Relaxed structures: SiS2

Biaxial strain was applied to SiS2 in the (001) plane. Positive strain is tensile. The atoms and the rest of the lattice relaxed, so that the only stress is the imposed one.

SiS2 (Pna21), relaxed in HISS (our DFT code):
{"group": "Pna2_1", "cell": {"a": 5.86, "b": 7.78, "c": 5.761}, "sites": [["S", "4a", 0.0469, 0.1139, 0.3698], ["S", "4a", 0.088, 0.645, 0.3858], ["Si", "4a", 0.0675, 0.1248, 0.0004]]}

SiS2 (Pna21), -0.75% biaxial strain in the (001) plane, relaxed in HSE06 (our DFT code):
{"group": "Pna2_1", "cell": {"a": 5.85, "b": 7.818, "c": 5.808}, "sites": [["S", "4a", 0.0466, 0.1144, 0.3693], ["S", "4a", 0.0855, 0.6441, 0.3863], ["Si", "4a", 0.0676, 0.1244, 0.0005]]}

SiS2 (Pna21), -0.75% biaxial strain in the (001) plane, relaxed in PBEsol (our DFT code):
{"group": "Pna2_1", "cell": {"a": 5.784, "b": 7.65, "c": 5.74}, "sites": [["S", "4a", 0.0514, 0.1207, 0.3749], ["S", "4a", 0.0771, 0.6376, 0.3805], ["Si", "4a", 0.0722, 0.1241, 0.0006]]}

SiS2 (Pna21), -0.75% biaxial strain in the (001) plane, relaxed in r2SCAN (our DFT code):
{"group": "Pna2_1", "cell": {"a": 5.842, "b": 7.733, "c": 5.806}, "sites": [["S", "4a", 0.0489, 0.1164, 0.37], ["S", "4a", 0.0823, 0.6412, 0.3853], ["Si", "4a", 0.0701, 0.1242, 0.0007]]}

SiS2 (Pna21), -0.75% biaxial strain in the (001) plane, relaxed in SCAN+rVV10 (VASP):
{"group": "Pna2_1", "cell": {"a": 5.796, "b": 7.602, "c": 5.77}, "sites": [["S", "4a", 0.0488, 0.1197, 0.3711], ["S", "4a", 0.0782, 0.638, 0.384], ["Si", "4a", 0.0728, 0.124, 0.0009]]}

SiS2 (Pna21), -0.75% biaxial strain in the (001) plane, relaxed in HISS (our DFT code):
{"group": "Pna2_1", "cell": {"a": 5.816, "b": 7.722, "c": 5.769}, "sites": [["S", "4a", 0.0487, 0.1151, 0.3696], ["S", "4a", 0.0842, 0.643, 0.3858], ["Si", "4a", 0.0692, 0.1243, 0.0006]]}

SiS2 (Pna21), +0.75% biaxial strain in the (001) plane, relaxed in HSE06 (our DFT code):
{"group": "Pna2_1", "cell": {"a": 5.939, "b": 7.936, "c": 5.791}, "sites": [["S", "4a", 0.0428, 0.1123, 0.3697], ["S", "4a", 0.0932, 0.6482, 0.3863], ["Si", "4a", 0.064, 0.1253, 0]]}

SiS2 (Pna21), +0.75% biaxial strain in the (001) plane, relaxed in PBEsol (our DFT code):
{"group": "Pna2_1", "cell": {"a": 5.872, "b": 7.766, "c": 5.724}, "sites": [["S", "4a", 0.0479, 0.1183, 0.3753], ["S", "4a", 0.0843, 0.6415, 0.3806], ["Si", "4a", 0.0689, 0.1251, 0]]}

SiS2 (Pna21), +0.75% biaxial strain in the (001) plane, relaxed in r2SCAN (our DFT code):
{"group": "Pna2_1", "cell": {"a": 5.93, "b": 7.85, "c": 5.789}, "sites": [["S", "4a", 0.0453, 0.1142, 0.3704], ["S", "4a", 0.0894, 0.6452, 0.3854], ["Si", "4a", 0.0668, 0.1252, 0.0002]]}

SiS2 (Pna21), +0.75% biaxial strain in the (001) plane, relaxed in SCAN+rVV10 (VASP):
{"group": "Pna2_1", "cell": {"a": 5.883, "b": 7.717, "c": 5.75}, "sites": [["S", "4a", 0.0463, 0.1178, 0.3718], ["S", "4a", 0.0849, 0.642, 0.3838], ["Si", "4a", 0.0698, 0.1247, 0.0003]]}

SiS2 (Pna21), +0.75% biaxial strain in the (001) plane, relaxed in HISS (our DFT code):
{"group": "Pna2_1", "cell": {"a": 5.904, "b": 7.839, "c": 5.752}, "sites": [["S", "4a", 0.0452, 0.1128, 0.37], ["S", "4a", 0.0918, 0.647, 0.3858], ["Si", "4a", 0.0656, 0.1253, 0.0001]]}

SiS2 (Pna21), +1.5% biaxial strain in the (001) plane, relaxed in HSE06 (our DFT code):
{"group": "Pna2_1", "cell": {"a": 5.983, "b": 7.995, "c": 5.783}, "sites": [["S", "4a", 0.0409, 0.1112, 0.3699], ["S", "4a", 0.0971, 0.6503, 0.3862], ["Si", "4a", 0.0621, 0.1258, 0.9999]]}

SiS2 (Pna21), +1.5% biaxial strain in the (001) plane, relaxed in PBEsol (our DFT code):
{"group": "Pna2_1", "cell": {"a": 5.915, "b": 7.824, "c": 5.717}, "sites": [["S", "4a", 0.0458, 0.1172, 0.3755], ["S", "4a", 0.0883, 0.6436, 0.3806], ["Si", "4a", 0.0669, 0.1256, 0.9998]]}

SiS2 (Pna21), +1.5% biaxial strain in the (001) plane, relaxed in r2SCAN (our DFT code):
{"group": "Pna2_1", "cell": {"a": 5.974, "b": 7.908, "c": 5.781}, "sites": [["S", "4a", 0.0435, 0.113, 0.3706], ["S", "4a", 0.0931, 0.6471, 0.3855], ["Si", "4a", 0.065, 0.1257, 0]]}

SiS2 (Pna21), +1.5% biaxial strain in the (001) plane, relaxed in SCAN+rVV10 (VASP):
{"group": "Pna2_1", "cell": {"a": 5.927, "b": 7.775, "c": 5.741}, "sites": [["S", "4a", 0.0422, 0.1167, 0.3715], ["S", "4a", 0.086, 0.643, 0.3847], ["Si", "4a", 0.0697, 0.1254, 0.9998]]}

SiS2 (Pna21), +1.5% biaxial strain in the (001) plane, relaxed in HISS (our DFT code):
{"group": "Pna2_1", "cell": {"a": 5.948, "b": 7.897, "c": 5.745}, "sites": [["S", "4a", 0.0432, 0.1118, 0.3702], ["S", "4a", 0.0957, 0.6491, 0.3858], ["Si", "4a", 0.0637, 0.1258, 0]]}

SiS2 (Pna21), +1.5% biaxial strain in the (001) plane, other dimensions held, relaxed in HSE06 (our DFT code):
{"group": "Pna2_1", "cell": {"a": 5.983, "b": 7.995, "c": 5.799}, "sites": [["S", "4a", 0.0408, 0.1111, 0.3692], ["S", "4a", 0.0973, 0.6503, 0.3868], ["Si", "4a", 0.0619, 0.1257, 0]]}

SiS2 (Pna21), +1.5% biaxial strain in the (001) plane, other dimensions held, relaxed in PBEsol (our DFT code):
{"group": "Pna2_1", "cell": {"a": 5.915, "b": 7.824, "c": 5.732}, "sites": [["S", "4a", 0.0458, 0.1171, 0.3749], ["S", "4a", 0.0884, 0.6437, 0.3811], ["Si", "4a", 0.0668, 0.1254, 0]]}

SiS2 (Pna21), +1.5% biaxial strain in the (001) plane, other dimensions held, relaxed in r2SCAN (our DFT code):
{"group": "Pna2_1", "cell": {"a": 5.974, "b": 7.908, "c": 5.797}, "sites": [["S", "4a", 0.0436, 0.113, 0.37], ["S", "4a", 0.0934, 0.6473, 0.3859], ["Si", "4a", 0.0647, 0.1255, 0.0001]]}

SiS2 (Pna21), +1.5% biaxial strain in the (001) plane, other dimensions held, relaxed in SCAN+rVV10 (VASP):
{"group": "Pna2_1", "cell": {"a": 5.927, "b": 7.775, "c": 5.761}, "sites": [["S", "4a", 0.0425, 0.1165, 0.3709], ["S", "4a", 0.0863, 0.643, 0.3851], ["Si", "4a", 0.0695, 0.1252, 0]]}

SiS2 (Pna21), +1.5% biaxial strain in the (001) plane, other dimensions held, relaxed in HISS (our DFT code):
{"group": "Pna2_1", "cell": {"a": 5.948, "b": 7.897, "c": 5.761}, "sites": [["S", "4a", 0.0431, 0.1117, 0.3695], ["S", "4a", 0.0959, 0.6492, 0.3863], ["Si", "4a", 0.0635, 0.1256, 0.0001]]}
